Relaxed structures: SBr

In SBr, every Br atom was replaced by Cl or I. Each began in the structure of SBr, and the atoms and the lattice relaxed within its symmetry.

SBr (Aea2), relaxed in r2SCAN+D3(BJ) (VASP):
{"group": "Aea2", "cell": {"a": 13.816, "b": 6.604, "c": 5.101}, "sites": [["Br", "8b", 0.1638, 0.4388, 0.5029], ["S", "8b", 0.0456, 0.3903, 0.1976]]}

SBr (Aea2), relaxed in rev-vdW-DF2 (VASP):
{"group": "Aea2", "cell": {"a": 13.98, "b": 6.461, "c": 4.946}, "sites": [["Br", "8b", 0.1658, 0.4391, 0.5092], ["S", "8b", 0.0456, 0.3869, 0.1913]]}

SBr (Aea2), relaxed in LDA (SIESTA) (doubtful: it relaxed to a cell whose proportions differ from the given one's by over 8%):
{"group": "Aea2", "cell": {"a": 13.929, "b": 6.034, "c": 4.646}, "sites": [["Br", "8b", 0.1688, 0.4362, 0.5171], ["S", "8b", 0.0462, 0.3766, 0.1834]]}

SCl (Aea2), relaxed in r2SCAN+D3(BJ) (VASP):
{"group": "Aea2", "cell": {"a": 12.925, "b": 6.555, "c": 5.055}, "sites": [["Cl", "8b", 0.1632, 0.4429, 0.4943], ["S", "8b", 0.05, 0.3914, 0.2062]]}

SCl (Aea2), relaxed in rev-vdW-DF2 (VASP):
{"group": "Aea2", "cell": {"a": 13.139, "b": 6.457, "c": 4.943}, "sites": [["Cl", "8b", 0.1637, 0.4434, 0.4991], ["S", "8b", 0.0497, 0.3891, 0.2014]]}

SCl (Aea2), relaxed in LDA (SIESTA) (doubtful: it relaxed to a cell whose proportions differ from the given one's by over 8%):
{"group": "Aea2", "cell": {"a": 13.119, "b": 5.937, "c": 4.597}, "sites": [["Cl", "8b", 0.1675, 0.4373, 0.5084], ["S", "8b", 0.0503, 0.3772, 0.1921]]}

SI (Aea2), relaxed in r2SCAN+D3(BJ) (VASP):
{"group": "Aea2", "cell": {"a": 14.765, "b": 6.851, "c": 5.229}, "sites": [["I", "8b", 0.1643, 0.4353, 0.5122], ["S", "8b", 0.0416, 0.3903, 0.1883]]}

SI (Aea2), relaxed in rev-vdW-DF2 (VASP):
{"group": "Aea2", "cell": {"a": 14.89, "b": 6.692, "c": 5.066}, "sites": [["I", "8b", 0.1668, 0.435, 0.5193], ["S", "8b", 0.0416, 0.3863, 0.1812]]}

SI (Aea2), relaxed in LDA (SIESTA) (doubtful: it relaxed to a cell whose proportions differ from the given one's by over 8%):
{"group": "Aea2", "cell": {"a": 14.888, "b": 6.327, "c": 4.817}, "sites": [["I", "8b", 0.1684, 0.4333, 0.5281], ["S", "8b", 0.0414, 0.3773, 0.1724]]}

SI (Aea2), held on the lattice of SBr, relaxed in r2SCAN+D3(BJ) (VASP):
{"group": "Aea2", "cell": {"a": 13.818, "b": 6.604, "c": 5.101}, "sites": [["I", "8b", 0.1675, 0.4277, 0.5248], ["S", "8b", 0.0432, 0.3836, 0.1757]]}

SI (Aea2), held on the lattice of SBr, relaxed in rev-vdW-DF2 (VASP):
{"group": "Aea2", "cell": {"a": 13.979, "b": 6.463, "c": 4.945}, "sites": [["I", "8b", 0.1689, 0.4268, 0.533], ["S", "8b", 0.0427, 0.3789, 0.1675]]}

SI (Aea2), held on the lattice of SBr, relaxed in LDA (SIESTA) (doubtful: it relaxed to a cell whose proportions differ from the given one's by over 8%):
{"group": "Aea2", "cell": {"a": 13.93, "b": 6.033, "c": 4.646}, "sites": [["I", "8b", 0.1696, 0.4242, 0.5468], ["S", "8b", 0.042, 0.3665, 0.1537]]}
